Relaxed structures: Co4CuAl5

In Co4CuAl5, every Al atom was replaced by In or Sn. Each began in the structure of Co4CuAl5, and the atoms and the lattice relaxed within its symmetry.

Co4CuAl5 (P4/mmm), relaxed in PBEsol (our DFT code):
{"group": "P4/mmm", "cell": {"a": 2.82, "c": 14.533}, "sites": [["Al", "1d", 0.5, 0.5, 0.5], ["Al", "2h", 0.5, 0.5, 0.1101], ["Al", "2h", 0.5, 0.5, 0.3048], ["Co", "2g", 0, 0, 0.2066], ["Co", "2g", 0, 0, 0.4027], ["Cu", "1a", 0, 0, 0]]}

Co4CuIn5 (P4/mmm), spin-polarized, relaxed in r2SCAN (VASP) (doubtful):
{"group": "P4/mmm", "cell": {"a": 3.146, "c": 15.577}, "sites": [["Co", "2g", 0, 0, 0.2013], ["Co", "2g", 0, 0, 0.4004], ["Cu", "1a", 0, 0, 0], ["In", "1d", 0.5, 0.5, 0.5], ["In", "2h", 0.5, 0.5, 0.1061], ["In", "2h", 0.5, 0.5, 0.3025]]}

Co4CuSn5 (P4/mmm), spin-polarized, unstable to distortion according to a learned potential, relaxed in r2SCAN (VASP) (doubtful):
{"group": "P4/mmm", "cell": {"a": 3.113, "c": 16.664}, "sites": [["Co", "2g", 0, 0, 0.2207], ["Co", "2g", 0, 0, 0.4063], ["Cu", "1a", 0, 0, 0], ["Sn", "1d", 0.5, 0.5, 0.5], ["Sn", "2h", 0.5, 0.5, 0.1162], ["Sn", "2h", 0.5, 0.5, 0.3103]]}
